Relaxed structures: YNb2Pd9

In YNb2Pd9, one Nb atom in 8 was replaced by Ta or W. All runs used one cell of 48 atoms, in which the atoms and the lattice relaxed.

YNb2Pd9 (P4/mmm), relaxed in HSE06:
{"group": "P4/mmm", "cell": {"a": 3.974, "c": 12.005}, "sites": [["Nb", "2g", 0, 0, 0.3345], ["Pd", "1c", 0.5, 0.5, 0], ["Pd", "2e", 0, 0.5, 0.5], ["Pd", "2h", 0.5, 0.5, 0.3402], ["Pd", "4i", 0, 0.5, 0.1792], ["Y", "1a", 0, 0, 0]]}

Ta substituting for Nb in YNb2Pd9 (P4/mmm), 1 in 8, relaxed in r2SCAN:
{"group": "I4mm", "cell": {"a": 7.967, "c": 24.034}, "sites": [["Nb", "2a", 0, 0, 0.1673], ["Nb", "2a", 0, 0, 0.3328], ["Nb", "2a", 0, 0, 0.6669], ["Nb", "4b", 0, 0.5, 0.1671], ["Nb", "4b", 0, 0.5, 0.3327], ["Pd", "8c", 0.2493, 0.2493, 0.8301], ["Pd", "8c", 0.2498, 0.2498, 0.67], ["Pd", "8c", 0.25, 0.25, 0.9998], ["Pd", "8d", 0, 0.2489, 0.7504], ["Pd", "8d", 0, 0.2491, 0.9104], ["Pd", "8d", 0, 0.25, 0.0893], ["Pd", "8d", 0, 0.2502, 0.5894], ["Pd", "8d", 0, 0.2502, 0.4105], ["Pd", "8d", 0, 0.2503, 0.2502], ["Ta", "2a", 0, 0, 0.8328], ["Y", "2a", 0, 0, 0.0002], ["Y", "2a", 0, 0, 0.4999], ["Y", "4b", 0, 0.5, 0]]}

Ta substituting for Nb in YNb2Pd9 (P4/mmm), 1 in 8, relaxed in PBEsol:
{"group": "I4mm", "cell": {"a": 7.911, "c": 23.846}, "sites": [["Nb", "2a", 0, 0, 0.1671], ["Nb", "2a", 0, 0, 0.3329], ["Nb", "2a", 0, 0, 0.6667], ["Nb", "4b", 0, 0.5, 0.167], ["Nb", "4b", 0, 0.5, 0.3329], ["Pd", "8c", 0.2495, 0.2495, 0.8303], ["Pd", "8c", 0.2499, 0.2499, 0.6698], ["Pd", "8c", 0.25, 0.25, 0.9999], ["Pd", "8d", 0, 0.2492, 0.7503], ["Pd", "8d", 0, 0.2493, 0.9107], ["Pd", "8d", 0, 0.25, 0.0891], ["Pd", "8d", 0, 0.2502, 0.5891], ["Pd", "8d", 0, 0.2502, 0.4108], ["Pd", "8d", 0, 0.2503, 0.2502], ["Ta", "2a", 0, 0, 0.8329], ["Y", "2a", 0, 0, 0.0002], ["Y", "2a", 0, 0, 0.4999], ["Y", "4b", 0, 0.5, 0]]}

Ta substituting for Nb in YNb2Pd9 (P4/mmm), 1 in 8, relaxed in HSE06:
{"group": "I4mm", "cell": {"a": 7.948, "c": 24.009}, "sites": [["Nb", "2a", 0, 0, 0.1672], ["Nb", "2a", 0, 0, 0.3328], ["Nb", "2a", 0, 0, 0.6669], ["Nb", "4b", 0, 0.5, 0.1671], ["Nb", "4b", 0, 0.5, 0.3326], ["Pd", "8c", 0.2495, 0.2495, 0.8299], ["Pd", "8c", 0.2498, 0.2498, 0.6702], ["Pd", "8c", 0.25, 0.25, 0.9998], ["Pd", "8d", 0, 0.2491, 0.7505], ["Pd", "8d", 0, 0.2494, 0.9102], ["Pd", "8d", 0, 0.2499, 0.0895], ["Pd", "8d", 0, 0.25, 0.2503], ["Pd", "8d", 0, 0.2502, 0.5895], ["Pd", "8d", 0, 0.2502, 0.4103], ["Ta", "2a", 0, 0, 0.8328], ["Y", "2a", 0, 0, 0.0002], ["Y", "2a", 0, 0, 0.4999], ["Y", "4b", 0, 0.5, 0.0001]]}

W substituting for Nb in YNb2Pd9 (P4/mmm), 1 in 8, relaxed in r2SCAN:
{"group": "I4mm", "cell": {"a": 7.961, "c": 24.029}, "sites": [["Nb", "2a", 0, 0, 0.1672], ["Nb", "2a", 0, 0, 0.3328], ["Nb", "2a", 0, 0, 0.6667], ["Nb", "4b", 0, 0.5, 0.1676], ["Nb", "4b", 0, 0.5, 0.3328], ["Pd", "8c", 0.2488, 0.2488, 0.8301], ["Pd", "8c", 0.2499, 0.2499, 0.9999], ["Pd", "8c", 0.25, 0.25, 0.6701], ["Pd", "8d", 0, 0.2487, 0.7503], ["Pd", "8d", 0, 0.2487, 0.9101], ["Pd", "8d", 0, 0.25, 0.5893], ["Pd", "8d", 0, 0.25, 0.2501], ["Pd", "8d", 0, 0.2501, 0.0896], ["Pd", "8d", 0, 0.2503, 0.4105], ["W", "2a", 0, 0, 0.8328], ["Y", "2a", 0, 0, 0], ["Y", "2a", 0, 0, 0.5], ["Y", "4b", 0, 0.5, 0.4998]]}

W substituting for Nb in YNb2Pd9 (P4/mmm), 1 in 8, relaxed in PBEsol:
{"group": "I4mm", "cell": {"a": 7.905, "c": 23.841}, "sites": [["Nb", "2a", 0, 0, 0.1671], ["Nb", "2a", 0, 0, 0.3329], ["Nb", "2a", 0, 0, 0.6666], ["Nb", "4b", 0, 0.5, 0.1674], ["Nb", "4b", 0, 0.5, 0.3329], ["Pd", "8c", 0.2489, 0.2489, 0.8303], ["Pd", "8c", 0.2499, 0.2499, 0.9999], ["Pd", "8c", 0.25, 0.25, 0.6699], ["Pd", "8d", 0, 0.2488, 0.7504], ["Pd", "8d", 0, 0.2489, 0.9104], ["Pd", "8d", 0, 0.2499, 0.2501], ["Pd", "8d", 0, 0.25, 0.589], ["Pd", "8d", 0, 0.2501, 0.0893], ["Pd", "8d", 0, 0.2503, 0.4108], ["W", "2a", 0, 0, 0.8328], ["Y", "2a", 0, 0, 0], ["Y", "2a", 0, 0, 0.4999], ["Y", "4b", 0, 0.5, 0.4998]]}

W substituting for Nb in YNb2Pd9 (P4/mmm), 1 in 8, relaxed in HSE06:
{"group": "I4mm", "cell": {"a": 7.941, "c": 24.009}, "sites": [["Nb", "2a", 0, 0, 0.1672], ["Nb", "2a", 0, 0, 0.3328], ["Nb", "2a", 0, 0, 0.6668], ["Nb", "4b", 0, 0.5, 0.1676], ["Nb", "4b", 0, 0.5, 0.3328], ["Pd", "8c", 0.2487, 0.2487, 0.8299], ["Pd", "8c", 0.2499, 0.2499, 0.9999], ["Pd", "8c", 0.25, 0.25, 0.1703], ["Pd", "8d", 0, 0.249, 0.7501], ["Pd", "8d", 0, 0.249, 0.91], ["Pd", "8d", 0, 0.2498, 0.5895], ["Pd", "8d", 0, 0.2499, 0.25], ["Pd", "8d", 0, 0.2501, 0.0899], ["Pd", "8d", 0, 0.2502, 0.4104], ["W", "2a", 0, 0, 0.8332], ["Y", "2a", 0, 0, 0.5], ["Y", "2a", 0, 0, 0], ["Y", "4b", 0, 0.5, 0.4999]]}
